Relaxed structures: KLaHfTiO6

In KLaHfTiO6, every Hf atom was replaced by Zr, Nb or Sn. Each began in the structure of KLaHfTiO6, and the atoms and the lattice relaxed within its symmetry.

KLaZrTiO6 (F-43m), unstable to distortion according to a learned potential, relaxed in PBEsol (VASP):
{"group": "F-43m", "cell": {"a": 8.003}, "sites": [["K", "4c", 0.25, 0.25, 0.25], ["La", "4d", 0.25, 0.25, 0.75], ["O", "24f", 0, 0, 0.2574], ["Ti", "4b", 0, 0, 0.5], ["Zr", "4a", 0, 0, 0]]}

KLaZrTiO6 (F-43m), unstable to distortion according to a learned potential, relaxed in LAK (VASP):
{"group": "F-43m", "cell": {"a": 8.096}, "sites": [["K", "4c", 0.25, 0.25, 0.25], ["La", "4d", 0.25, 0.25, 0.75], ["O", "24f", 0, 0, 0.2573], ["Ti", "4b", 0, 0, 0.5], ["Zr", "4a", 0, 0, 0]]}

KLaNbTiO6 (F-43m), unstable to distortion according to a learned potential, relaxed in PBEsol (VASP):
{"group": "F-43m", "cell": {"a": 7.892}, "sites": [["K", "4c", 0.25, 0.25, 0.25], ["La", "4d", 0.25, 0.25, 0.75], ["Nb", "4a", 0, 0, 0], ["O", "24f", 0, 0, 0.2517], ["Ti", "4b", 0, 0, 0.5]]}

KLaNbTiO6 (F-43m), unstable to distortion according to a learned potential, relaxed in LAK (VASP):
{"group": "F-43m", "cell": {"a": 7.996}, "sites": [["K", "4c", 0.25, 0.25, 0.25], ["La", "4d", 0.25, 0.25, 0.75], ["Nb", "4a", 0, 0, 0], ["O", "24f", 0, 0, 0.2515], ["Ti", "4b", 0, 0, 0.5]]}

KLaSnTiO6 (F-43m), unstable to distortion according to a learned potential, relaxed in PBEsol (VASP) (doubtful):
{"group": "F-43m", "cell": {"a": 7.938}, "sites": [["K", "4c", 0.25, 0.25, 0.25], ["La", "4d", 0.25, 0.25, 0.75], ["O", "24f", 0, 0, 0.2562], ["Sn", "4a", 0, 0, 0], ["Ti", "4b", 0, 0, 0.5]]}

KLaSnTiO6 (F-43m), unstable to distortion according to a learned potential, relaxed in LAK (VASP):
{"group": "F-43m", "cell": {"a": 8.015}, "sites": [["K", "4c", 0.25, 0.25, 0.25], ["La", "4d", 0.25, 0.25, 0.75], ["O", "24f", 0, 0, 0.2553], ["Sn", "4a", 0, 0, 0], ["Ti", "4b", 0, 0, 0.5]]}
